Crystal record: Ca2Cu8SbAs3 (Amm2)

Ca2Cu8SbAs3 was derived from CaCu4P2 (P42/mnm) by replacing P by Sb, then replacing 75% of the Sb by As in an ordered pattern.

VASP relaxed the cell in r2SCAN, with PBE PAW potentials (Ca_sv, Cu, As, Sb), a 500 eV cutoff, Gaussian smearing of 0.1 eV. A copy was also relaxed with PBEsol (GPAW) and the machine-learned potential PET-OMat-S.

Computing times, on virtual CPUs of a shared Intel Xeon server
Method | k-points | One run
r2SCAN (VASP) | 5×5×8 | not given
r2SCAN (GPAW) | 5×5×8 | 5.3 min on 8 CPUs
PBEsol (GPAW) | 5×5×8 | 2.7 min on 8 CPUs
PET-OMat-S | n/a | under 1 s on 1 CPU
One run is the wall time to compute the 14-atom cell from scratch, at fixed geometry with those k-points, plus any analysis of its bands, orbitals and charges, which differs between methods.

The density of states is a broadened average over interpolated bands, and can be 20% or more from the value at the Fermi level itself.

The crystal is orthorhombic (Amm2). Its primitive cell in extended XYZ format, in Å:
14
Lattice="7.5662 0.0345 0 0.0345 7.5662 0 0 0 3.9584" pbc="T T T"
As 2.143 2.143 0
As 1.699 5.938 1.979
As 5.938 1.699 1.979
Sb 5.469 5.469 0
Ca 0.045 0.045 0
Ca 3.734 3.734 1.979
Cu 1.179 4.432 0
Cu 6.476 3.081 0
Cu 7.073 4.899 1.979
Cu 0.672 2.566 1.979
Cu 4.899 7.073 1.979
Cu 2.566 0.672 1.979
Cu 3.081 6.476 0
Cu 4.432 1.179 0

At 0 K, PET-OMat-S finds no imaginary vibration in a supercell of 28 atoms. Its r2SCAN energy of mixing from CaCu4Sb2 and CaCu4As2 in the P42/mnm structure is +9 meV/atom.

Property | Method and value
Formation energy (eV/atom) | r2SCAN gives −0.380, PBEsol gives −0.337, PET-OMat-S gives −0.318
Volume per atom (Å³) | r2SCAN gives 16.19, PBEsol gives 15.86, PET-OMat-S gives 16.51
Bulk modulus (GPa) | PET-OMat-S gives 85
Density of states within 0.4 eV of E_F (states/eV per atom) | r2SCAN gives 0.22, PBEsol gives 0.25

It has no band gap in r2SCAN.